Mo3TiN4 (Pm-3m)

Mo3TiN4 was modelled from Hf3TiN4 (Pm-3m; itself made from HfN by substitution) by replacing Hf by Mo.

The DFT code relaxed the cell in PBEsol, with the DFT code's soft PAW datasets, plane waves to 420 eV, Gaussian smearing of 0.1 eV. A copy was also relaxed with the machine-learned potential PET-OMat-S and r2SCAN.

Computing times, on virtual CPUs of a shared Intel Xeon (Granite Rapids) server
Method | k-points | One run
PBEsol | 9×9×9 | 24 s on 1 CPU
r2SCAN | 9×9×9 | 18 s on 1 CPU
PET-OMat-S | n/a | under 1 s on 1 CPU
One run is the wall time to compute the 8-atom cell from scratch, at fixed geometry with those k-points, plus any analysis of its bands, orbitals and charges, which differs between methods.

A machine-learned potential finds that this structure, once disturbed, distorts and gains at least 150 meV per atom. PBEsol: This metal's shear constants change too much with the k-mesh or smearing to give. The density of states is a broadened average over interpolated bands, and can be 20% or more from the value at the Fermi level itself.

{"space_group": "Pm-3m (No. 221)", "abc_angstrom": [4.271, 4.271, 4.271], "angles": [90, 90, 90], "sites": [["N", "3c", 0, 0.5, 0.5], ["N", "1a", 0, 0, 0], ["Ti", "1b", 0.5, 0.5, 0.5], ["Mo", "3d", 0, 0, 0.5]]}

Property | Method and value
Formation energy (eV/atom) | PBEsol gives −0.657, PET-OMat-S gives −0.526, r2SCAN gives −0.573
Volume per atom (Å³) | PBEsol gives 9.74, PET-OMat-S gives 10.02, r2SCAN gives 9.94
Bulk modulus (GPa) | PBEsol gives 347, PET-OMat-S gives 262, r2SCAN gives 336
Density of states at E_F (states/eV per atom) | PBEsol gives 0.72, r2SCAN gives 0.73
Highest phonon at Γ (cm⁻¹) | PBEsol gives 456, PET-OMat-S gives 404, r2SCAN gives 445

It has no band gap in PBEsol, and the states at the Fermi level are mainly Mo d. With 12×12×12 k-points in place of 9×9×9, PBEsol gives a density of states at E_F of 0.62 states/eV per atom.

At 0 K, PBEsol finds it unstable, with imaginary vibration at the zone centre (down to 326i cm⁻¹).